Relaxed structures: TiTaRu2

One point defect at a time was put into TiTaRu2: Ta vacancy; Ti-on-Ta antisite; Ru-on-Ta antisite. The perfect cell has 32 atoms. Its lattice was held, and the atoms relaxed.

A neutral Ta vacancy in TiTaRu2 (P4/mmm), 32-atom cell, relaxed in PBEsol (VASP):
{"group": "I4/mmm", "cell": {"a": 8.676, "c": 12.56}, "sites": [["Ru", "16n", 0, 0.2484, 0.3738], ["Ru", "16n", 0, 0.2488, 0.1286], ["Ta", "2b", 0, 0, 0.5], ["Ta", "4c", 0, 0.5, 0], ["Ta", "8h", 0.2412, 0.2412, 0], ["Ti", "4d", 0, 0.5, 0.25], ["Ti", "4e", 0, 0, 0.2444], ["Ti", "8f", 0.25, 0.25, 0.25]]}

A neutral Ti-on-Ta antisite in TiTaRu2 (P4/mmm), 32-atom cell, relaxed in PBEsol (VASP):
{"group": "I4/mmm", "cell": {"a": 8.676, "c": 12.56}, "sites": [["Ru", "16n", 0, 0.2484, 0.1268], ["Ru", "16n", 0, 0.2499, 0.3683], ["Ta", "2b", 0, 0, 0.5], ["Ta", "4c", 0, 0.5, 0], ["Ta", "8h", 0.2473, 0.2473, 0.5], ["Ti", "2a", 0, 0, 0], ["Ti", "4d", 0, 0.5, 0.25], ["Ti", "4e", 0, 0, 0.2476], ["Ti", "8f", 0.25, 0.25, 0.25]]}

A neutral Ru-on-Ta antisite in TiTaRu2 (P4/mmm), 32-atom cell, relaxed in PBEsol (VASP):
{"group": "I4/mmm", "cell": {"a": 8.676, "c": 12.56}, "sites": [["Ru", "2a", 0, 0, 0], ["Ru", "16n", 0, 0.2492, 0.3763], ["Ru", "16n", 0, 0.2531, 0.1381], ["Ta", "2b", 0, 0, 0.5], ["Ta", "4c", 0, 0.5, 0], ["Ta", "8h", 0.2319, 0.2319, 0], ["Ti", "4d", 0, 0.5, 0.25], ["Ti", "4e", 0, 0, 0.2469], ["Ti", "8f", 0.25, 0.25, 0.25]]}
